Crystal record: RuPt3Cu2Al2 (Fmmm)

RuPt3Cu2Al2 was modelled from Pt2CuAl (P4/mmm) by replacing 25% of the Pt by Ru in an ordered pattern.

Method
VASP relaxed the cell in r2SCAN, with PBE PAW potentials (Al, Cu, Ru_pv, Pt), a 500 eV cutoff, Gaussian smearing of 0.1 eV. A copy was also relaxed with PBEsol (VASP) and BEEF-vdW (VASP).

Computing times, on virtual CPUs of a shared Intel Xeon server
Method | k-points | One run
r2SCAN (VASP) | 9×9×9 | 4 min on 12 CPUs
PBEsol (VASP) | 9×9×9 | 5.1 min on 1 CPU
BEEF-vdW (VASP) | 9×9×9 | 4.5 min on 2 CPUs
One run is the wall time to compute the 8-atom cell from scratch, at fixed geometry with those k-points, plus any analysis of its bands, orbitals and charges, which differs between methods.

The cell's proportions changed by 25% as it relaxed. BEEF-vdW is a GGA with nonlocal correlation for dispersion forces, fitted with surface chemistry in mind. The density of states is a broadened average over interpolated bands, and can be 20% or more from the value at the Fermi level itself.

Structure
Orthorhombic, Fmmm (No. 69), with a = 6.012 Å, b = 8.445 Å, c = 8.515 Å
Al 8e (1/4, 1/4, 0)
Cu 8d (1/4, 0, 1/4)
Ru 4b (0, 0, 1/2)
Pt 4a (0, 0, 0), 8c (0, 1/4, 1/4)

Properties
Property | r2SCAN | PBEsol | BEEF-vdW
Formation energy (eV/atom) | −0.581 | −0.529 | −0.522
Volume per atom (Å³) | 13.51 | 13.37 | 14.05
Density of states within 0.4 eV of E_F (states/eV per atom) | 0.45 | 0.47 | 0.50

It has no band gap in r2SCAN, and the states at the Fermi level are mainly Ru d, Pt d and Cu d. The machine-learned potential MACE-MPA-0 has no result, as it relaxes the crystal to another structure.